Relaxed structures: CdSnSe2

In CdSnSe2, a fraction x of the Cd atoms was replaced by Ge. Every composition used one cell of 12 atoms with 3 of these sites, and the atoms and the lattice relaxed.

CdSnSe2 (C2/m), relaxed in r2SCAN (our DFT code):
{"group": "C2/m", "cell": {"a": 5.849, "b": 5.849, "c": 5.844, "beta": 90.04}, "sites": [["Cd", "2a", 0, 0, 0], ["Se", "2b", 0, 0.5, 0], ["Se", "2c", 0, 0, 0.5], ["Sn", "2d", 0, 0.5, 0.5]]}

CdSnSe2 (C2/m), relaxed in PBEsol (our DFT code):
{"group": "C2/m", "cell": {"a": 5.786, "b": 5.787, "c": 5.78, "beta": 90.06}, "sites": [["Cd", "2a", 0, 0, 0], ["Se", "2b", 0, 0.5, 0], ["Se", "2c", 0, 0, 0.5], ["Sn", "2d", 0, 0.5, 0.5]]}

CdSnSe2 (C2/m), relaxed in HISS (our DFT code):
{"group": "C2/m", "cell": {"a": 5.832, "b": 5.829, "c": 5.829, "beta": 90.01}, "sites": [["Cd", "2a", 0, 0, 0], ["Se", "2b", 0, 0.5, 0], ["Se", "2c", 0, 0, 0.5], ["Sn", "2d", 0, 0.5, 0.5]]}

CdSnSe2 (C2/m), relaxed in rev-vdW-DF2 (CP2K):
{"group": "C2/m", "cell": {"a": 5.92, "b": 5.924, "c": 5.919, "beta": 90.04}, "sites": [["Cd", "2a", 0, 0, 0], ["Se", "2b", 0, 0.5, 0], ["Se", "2c", 0, 0, 0.5], ["Sn", "2d", 0, 0.5, 0.5]]}

Cd2GeSn3Se6 (C2/m), unstable to distortion according to a learned potential, relaxed in r2SCAN (our DFT code):
{"group": "C2/m", "cell": {"a": 13.059, "b": 5.85, "c": 8.272, "beta": 108.41}, "sites": [["Cd", "4i", 0.1667, 0.5, 0.3327], ["Ge", "2a", 0, 0, 0], ["Se", "2b", 0, 0.5, 0], ["Se", "2d", 0, 0.5, 0.5], ["Se", "4i", 0.166, 0, 0.8345], ["Se", "4i", 0.1666, 0, 0.3329], ["Sn", "2c", 0, 0, 0.5], ["Sn", "4i", 0.1667, 0.5, 0.8331]]}

Cd2GeSn3Se6 (C2/m), unstable to distortion according to a learned potential, relaxed in PBEsol (our DFT code):
{"group": "C2/m", "cell": {"a": 12.912, "b": 5.784, "c": 8.19, "beta": 108.44}, "sites": [["Cd", "4i", 0.1668, 0.5, 0.3324], ["Ge", "2a", 0, 0, 0], ["Se", "2b", 0, 0.5, 0], ["Se", "2d", 0, 0.5, 0.5], ["Se", "4i", 0.1652, 0, 0.8351], ["Se", "4i", 0.1663, 0, 0.3326], ["Sn", "2c", 0, 0, 0.5], ["Sn", "4i", 0.1667, 0.5, 0.833]]}

Cd2GeSn3Se6 (C2/m), unstable to distortion according to a learned potential, relaxed in HISS (our DFT code):
{"group": "C2/m", "cell": {"a": 13.018, "b": 5.841, "c": 8.246, "beta": 108.38}, "sites": [["Cd", "4i", 0.1671, 0.5, 0.3327], ["Ge", "2a", 0, 0, 0], ["Se", "2b", 0, 0.5, 0], ["Se", "2d", 0, 0.5, 0.5], ["Se", "4i", 0.1665, 0, 0.834], ["Se", "4i", 0.1668, 0, 0.3333], ["Sn", "2c", 0, 0, 0.5], ["Sn", "4i", 0.1666, 0.5, 0.8329]]}

Cd2GeSn3Se6 (C2/m), unstable to distortion according to a learned potential, relaxed in rev-vdW-DF2 (CP2K):
{"group": "C2/m", "cell": {"a": 13.237, "b": 5.926, "c": 8.382, "beta": 108.44}, "sites": [["Cd", "4i", 0.1663, 0.5, 0.3329], ["Ge", "2a", 0, 0, 0], ["Se", "2b", 0, 0.5, 0], ["Se", "2d", 0, 0.5, 0.5], ["Se", "4i", 0.166, 0, 0.8343], ["Se", "4i", 0.167, 0, 0.3337], ["Sn", "2c", 0, 0, 0.5], ["Sn", "4i", 0.1668, 0.5, 0.8333]]}

CdGe2Sn3Se6 (C2/m), unstable to distortion according to a learned potential, relaxed in PBEsol (our DFT code):
{"group": "C2/m", "cell": {"a": 12.888, "b": 5.777, "c": 8.186, "beta": 108.19}, "sites": [["Cd", "2c", 0, 0, 0.5], ["Ge", "4i", 0.1652, 0.5, 0.8372], ["Se", "2b", 0, 0.5, 0], ["Se", "2d", 0, 0.5, 0.5], ["Se", "4i", 0.1649, 0, 0.3343], ["Se", "4i", 0.1698, 0, 0.8391], ["Sn", "2a", 0, 0, 0], ["Sn", "4i", 0.1668, 0.5, 0.3355]]}

GeSnSe2 (C2/m), relaxed in r2SCAN (our DFT code):
{"group": "C2/m", "cell": {"a": 5.835, "b": 5.836, "c": 5.833, "beta": 90.04}, "sites": [["Ge", "2a", 0, 0, 0], ["Se", "2b", 0, 0.5, 0], ["Se", "2c", 0, 0, 0.5], ["Sn", "2d", 0, 0.5, 0.5]]}

GeSnSe2 (C2/m), relaxed in PBEsol (our DFT code):
{"group": "C2/m", "cell": {"a": 5.772, "b": 5.772, "c": 5.769, "beta": 90.07}, "sites": [["Ge", "2a", 0, 0, 0], ["Se", "2b", 0, 0.5, 0], ["Se", "2c", 0, 0, 0.5], ["Sn", "2d", 0, 0.5, 0.5]]}

GeSnSe2 (C2/m), relaxed in HISS (our DFT code):
{"group": "C2/m", "cell": {"a": 5.825, "b": 5.824, "c": 5.821, "beta": 90.02}, "sites": [["Ge", "2a", 0, 0, 0], ["Se", "2b", 0, 0.5, 0], ["Se", "2c", 0, 0, 0.5], ["Sn", "2d", 0, 0.5, 0.5]]}

GeSnSe2 (C2/m), relaxed in rev-vdW-DF2 (CP2K):
{"group": "C2/m", "cell": {"a": 5.921, "b": 5.922, "c": 5.918, "beta": 90.02}, "sites": [["Ge", "2a", 0, 0, 0], ["Se", "2b", 0, 0.5, 0], ["Se", "2c", 0, 0, 0.5], ["Sn", "2d", 0, 0.5, 0.5]]}
